Relaxed structures: KLaTi2O6

In KLaTi2O6, every Ti atom was replaced by Zr, Sn or Hf. Each began in the structure of KLaTi2O6, and the atoms and the lattice relaxed within its symmetry.

KLaZr2O6 (Pmm2), unstable to distortion according to a learned potential, relaxed in LDA (VASP):
{"group": "Pmm2", "cell": {"a": 4.06, "b": 8.249, "c": 4.093}, "sites": [["K", "1c", 0.5, 0, 0.4189], ["La", "1d", 0.5, 0.5, 0.3695], ["O", "1a", 0, 0, 0.9364], ["O", "1b", 0, 0.5, 0.9692], ["O", "2g", 0, 0.2823, 0.4311], ["O", "2h", 0.5, 0.2851, 0.9417], ["Zr", "2g", 0, 0.2473, 0.9202]]}

KLaSn2O6 (P4/mmm), unstable to distortion according to a learned potential, relaxed in LDA (VASP):
{"group": "P4/mmm", "cell": {"a": 4.011, "c": 8.111}, "sites": [["K", "1c", 0.5, 0.5, 0], ["La", "1d", 0.5, 0.5, 0.5], ["O", "1a", 0, 0, 0], ["O", "1b", 0, 0, 0.5], ["O", "4i", 0, 0.5, 0.2836], ["Sn", "2g", 0, 0, 0.2458]]}

KLaHf2O6 (Pmm2), unstable to distortion according to a learned potential, relaxed in LDA (VASP):
{"group": "Pmm2", "cell": {"a": 4.03, "b": 8.168, "c": 4.044}, "sites": [["Hf", "2g", 0, 0.247, 0.9239], ["K", "1c", 0.5, 0, 0.4243], ["La", "1d", 0.5, 0.5, 0.3886], ["O", "1a", 0, 0, 0.9329], ["O", "1b", 0, 0.5, 0.9564], ["O", "2g", 0, 0.2812, 0.4299], ["O", "2h", 0.5, 0.2826, 0.935]]}

KLaHf2O6 (Pmm2), held on the lattice of KLaTi2O6, relaxed in LDA (VASP):
{"group": "Pmm2", "cell": {"a": 3.852, "b": 7.747, "c": 3.851}, "sites": [["Hf", "2g", 0, 0.2437, 0.9197], ["K", "1c", 0.5, 0, 0.4377], ["La", "1d", 0.5, 0.5, 0.4107], ["O", "1a", 0, 0, 0.9937], ["O", "1b", 0, 0.5, 0.9496], ["O", "2g", 0, 0.2832, 0.4226], ["O", "2h", 0.5, 0.2822, 0.9019]]}
